K2WAuF6 (Fm-3m)

This crystal was derived from K2MoAgBr6 (Fm-3m) by replacing Mo by W, then replacing Br by F, then replacing Ag by Au.

PBEsol: plane-wave DFT (VASP), gave the structure
CHGNet 0.3.0: machine-learned potential, relaxed for itself
PBE: plane-wave DFT (Quantum ESPRESSO), at the PBEsol geometry

Computing times, on virtual CPUs of a shared server
Method | k-points | One run
PBEsol (VASP) | 7×7×7 | not given
PBE (Quantum ESPRESSO) | 7×7×7 | 3.4 min on 4 CPUs
SCAN (VASP) | 7×7×7 | not given
CHGNet 0.3.0 | n/a | under 1 s on 1 CPU
One run is the wall time to compute the 10-atom cell from scratch, at fixed geometry with those k-points, plus any analysis of its bands, orbitals and charges, which differs between methods.

A machine-learned potential finds that this structure, once disturbed, distorts and gains at least 134 meV per atom. The density of states is a broadened average over interpolated bands, and can be 20% or more from the value at the Fermi level itself. A review of the runs doubts the band gap, density of states and formation energy from PBEsol (VASP), PBE (Quantum ESPRESSO) and SCAN (VASP), as a missing or small moment may come from starting with too little spin, or none.

Property | Method and value
Formation energy (eV/atom) | PBEsol gives −1.934
Volume per atom (Å³) | PBEsol gives 23.86, CHGNet 0.3.0 gives 23.04
Density of states at E_F (states/eV per atom) | PBEsol gives 1.16, PBE gives 1.28

It has no band gap in PBEsol, and the states at the Fermi level are mainly W d and F p.

At 0 K, CHGNet 0.3.0 finds it unstable, with imaginary vibration at the zone centre (down to 94i cm⁻¹).

data_K2WAuF6
_symmetry_space_group_name_H-M 'Fm-3m'
_symmetry_Int_Tables_number 225
_cell_length_a 9.845
_cell_length_b 9.845
_cell_length_c 9.845
_cell_angle_alpha 90
_cell_angle_beta 90
_cell_angle_gamma 90
loop_
_atom_site_label
_atom_site_fract_x
_atom_site_fract_y
_atom_site_fract_z
K1 0.25 0.25 0.25
F1 0 0 0.1937
W1 0 0 0
Au1 0 0 0.5